Relaxed structures: TiNb3

One point defect at a time was put into TiNb3: Nb vacancy (next to 8 Nb); Ti-on-Nb antisite (next to 8 Nb); Nb vacancy (next to 4 Nb and 4 Ti). The perfect cell has 32 atoms. Its lattice was held, and the atoms relaxed.

TiNb3 (Fm-3m), relaxed in r2SCAN:
{"group": "Fm-3m", "cell": {"a": 6.572}, "sites": [["Nb", "4b", 0, 0, 0.5], ["Nb", "8c", 0.25, 0.25, 0.25], ["Ti", "4a", 0, 0, 0]]}

TiNb3 (Fm-3m), relaxed in PBEsol:
{"group": "Fm-3m", "cell": {"a": 6.505}, "sites": [["Nb", "4b", 0, 0, 0.5], ["Nb", "8c", 0.25, 0.25, 0.25], ["Ti", "4a", 0, 0, 0]]}

TiNb3 (Fm-3m), relaxed in r2SCAN+SOC:
{"group": "Fm-3m", "cell": {"a": 6.572}, "sites": [["Nb", "4b", 0, 0, 0.5], ["Nb", "8c", 0.25, 0.25, 0.25], ["Ti", "4a", 0, 0, 0]]}

A neutral Nb vacancy (next to 8 Nb) in TiNb3 (Fm-3m), 32-atom cell, relaxed in r2SCAN:
{"group": "Fm-3m", "cell": {"a": 13.144}, "sites": [["Nb", "4a", 0, 0, 0], ["Nb", "24d", 0, 0.25, 0.25], ["Nb", "32f", 0.1136, 0.1136, 0.3864], ["Nb", "32f", 0.13, 0.13, 0.13], ["Ti", "8c", 0.25, 0.25, 0.25], ["Ti", "24e", 0, 0, 0.2387]]}

A neutral Nb vacancy (next to 8 Nb) in TiNb3 (Fm-3m), 32-atom cell, relaxed in PBEsol:
{"group": "Fm-3m", "cell": {"a": 13.01}, "sites": [["Nb", "4a", 0, 0, 0], ["Nb", "24d", 0, 0.25, 0.25], ["Nb", "32f", 0.1141, 0.1141, 0.3859], ["Nb", "32f", 0.1296, 0.1296, 0.1296], ["Ti", "8c", 0.25, 0.25, 0.25], ["Ti", "24e", 0, 0, 0.2396]]}

A neutral Nb vacancy (next to 8 Nb) in TiNb3 (Fm-3m), 32-atom cell, relaxed in r2SCAN+SOC:
{"group": "Fm-3m", "cell": {"a": 13.144}, "sites": [["Nb", "4a", 0, 0, 0], ["Nb", "24d", 0, 0.25, 0.25], ["Nb", "32f", 0.1136, 0.1136, 0.3864], ["Nb", "32f", 0.1303, 0.1303, 0.1303], ["Ti", "8c", 0.25, 0.25, 0.25], ["Ti", "24e", 0, 0, 0.2386]]}

A neutral Ti-on-Nb antisite (next to 8 Nb) in TiNb3 (Fm-3m), 32-atom cell, relaxed in r2SCAN:
{"group": "Fm-3m", "cell": {"a": 13.144}, "sites": [["Nb", "4a", 0, 0, 0], ["Nb", "24d", 0, 0.25, 0.25], ["Nb", "32f", 0.1245, 0.1245, 0.1245], ["Nb", "32f", 0.1262, 0.1262, 0.3738], ["Ti", "4b", 0, 0, 0.5], ["Ti", "8c", 0.25, 0.25, 0.25], ["Ti", "24e", 0, 0, 0.254]]}

A neutral Ti-on-Nb antisite (next to 8 Nb) in TiNb3 (Fm-3m), 32-atom cell, relaxed in PBEsol:
{"group": "Fm-3m", "cell": {"a": 13.01}, "sites": [["Nb", "4a", 0, 0, 0], ["Nb", "24d", 0, 0.25, 0.25], ["Nb", "32f", 0.1249, 0.1249, 0.1249], ["Nb", "32f", 0.1256, 0.1256, 0.3744], ["Ti", "4b", 0, 0, 0.5], ["Ti", "8c", 0.25, 0.25, 0.25], ["Ti", "24e", 0, 0, 0.253]]}

A neutral Ti-on-Nb antisite (next to 8 Nb) in TiNb3 (Fm-3m), 32-atom cell, relaxed in r2SCAN+SOC:
{"group": "Fm-3m", "cell": {"a": 13.144}, "sites": [["Nb", "4a", 0, 0, 0], ["Nb", "24d", 0, 0.25, 0.25], ["Nb", "32f", 0.1247, 0.1247, 0.1247], ["Nb", "32f", 0.1261, 0.1261, 0.3739], ["Ti", "4b", 0, 0, 0.5], ["Ti", "8c", 0.25, 0.25, 0.25], ["Ti", "24e", 0, 0, 0.2536]]}

A neutral Nb vacancy (next to 4 Nb and 4 Ti) in TiNb3 (Fm-3m), 32-atom cell, relaxed in r2SCAN:
{"group": "F-43m", "cell": {"a": 13.144}, "sites": [["Nb", "4b", 0, 0, 0.5], ["Nb", "4c", 0.25, 0.25, 0.25], ["Nb", "4d", 0.25, 0.25, 0.75], ["Nb", "16e", 0.121, 0.121, 0.879], ["Nb", "16e", 0.1271, 0.1271, 0.3729], ["Nb", "24f", 0, 0, 0.2601], ["Nb", "24g", 0.0024, 0.25, 0.25], ["Ti", "16e", 0.1144, 0.1144, 0.1144], ["Ti", "16e", 0.1295, 0.1295, 0.6295]]}

A neutral Nb vacancy (next to 4 Nb and 4 Ti) in TiNb3 (Fm-3m), 32-atom cell, relaxed in PBEsol:
{"group": "F-43m", "cell": {"a": 13.01}, "sites": [["Nb", "4b", 0, 0, 0.5], ["Nb", "4c", 0.25, 0.25, 0.25], ["Nb", "4d", 0.25, 0.25, 0.75], ["Nb", "16e", 0.1217, 0.1217, 0.8783], ["Nb", "16e", 0.127, 0.127, 0.373], ["Nb", "24f", 0, 0, 0.259], ["Nb", "24g", 0.0018, 0.25, 0.25], ["Ti", "16e", 0.1153, 0.3847, 0.3847], ["Ti", "16e", 0.129, 0.129, 0.629]]}

A neutral Nb vacancy (next to 4 Nb and 4 Ti) in TiNb3 (Fm-3m), 32-atom cell, relaxed in r2SCAN+SOC:
{"group": "F-43m", "cell": {"a": 13.144}, "sites": [["Nb", "4b", 0, 0, 0.5], ["Nb", "4c", 0.25, 0.25, 0.25], ["Nb", "4d", 0.25, 0.25, 0.75], ["Nb", "16e", 0.1207, 0.1207, 0.8793], ["Nb", "16e", 0.1272, 0.1272, 0.3728], ["Nb", "24f", 0, 0, 0.26], ["Nb", "24g", 0.0019, 0.25, 0.25], ["Ti", "16e", 0.1148, 0.1148, 0.1148], ["Ti", "16e", 0.1294, 0.1294, 0.6294]]}
